Triclinic Li2CaMgBrCl5 from first principles

Li2CaMgBrCl5 was modelled from Li2CaMgCl6 (R3) by replacing 16.7% of the Cl by Br in an ordered pattern.

Structure relaxed by r2SCAN in our DFT code. Also run on that structure: the hybrid HSE06 (VASP). Relaxed separately: PBEsol (our DFT code).

Computing times, on virtual CPUs of a shared AMD EPYC server
Method | k-points | One run
r2SCAN (our DFT code) | 5×5×5 | 2 min on 1 CPU
PBEsol (our DFT code) | 5×5×5 | 79 s on 1 CPU
r2SCAN+D3(BJ) (our DFT code) | 5×5×5 | 78 s on 1 CPU
HSE06 (VASP) | 3×3×3 | not given
One run is the wall time to compute the 10-atom cell from scratch, at fixed geometry with those k-points, plus any analysis of its bands, orbitals and charges, which differs between methods.

The formation energy's elemental references include the Br2 molecule.

data_Li2CaMgBrCl5
_symmetry_space_group_name_H-M 'P1'
_symmetry_Int_Tables_number 1
_cell_length_a 6.504
_cell_length_b 6.548
_cell_length_c 7.037
_cell_angle_alpha 62.71
_cell_angle_beta 89.58
_cell_angle_gamma 60.98
loop_
_atom_site_label
_atom_site_fract_x
_atom_site_fract_y
_atom_site_fract_z
Li1 0.9829 0.0126 0.9942
Li2 0.5196 0.0041 0.4944
Mg1 0.6802 0.6254 0.0738
Br1 0.0971 0.1357 0.2912
Cl1 0.7798 0.7954 0.2926
Cl2 0.4287 0.478 0.2957
Cl3 0.2936 0.0801 0.8135
Cl4 0.6171 0.4818 0.8099
Cl5 0.8898 0.8174 0.8036
Ca1 0.1991 0.5932 0.5955

Property | r2SCAN | HSE06 | PBEsol
Band gap (eV) | 5.94 | 6.48 | 5.13
Formation energy (eV/atom) | −2.230 | n/a | −2.011
Volume per atom (Å³) | 22.38 | n/a | 21.78
Mean static permittivity | 8.6 | n/a | 8.7
Bulk modulus (GPa) | n/a | n/a | 32
Harmonic-mean electron mass (m_e) | n/a | n/a | 0.396

In r2SCAN the valence edge is mainly Br p and Cl p.

At 0 K, r2SCAN finds no imaginary vibration at the zone centre.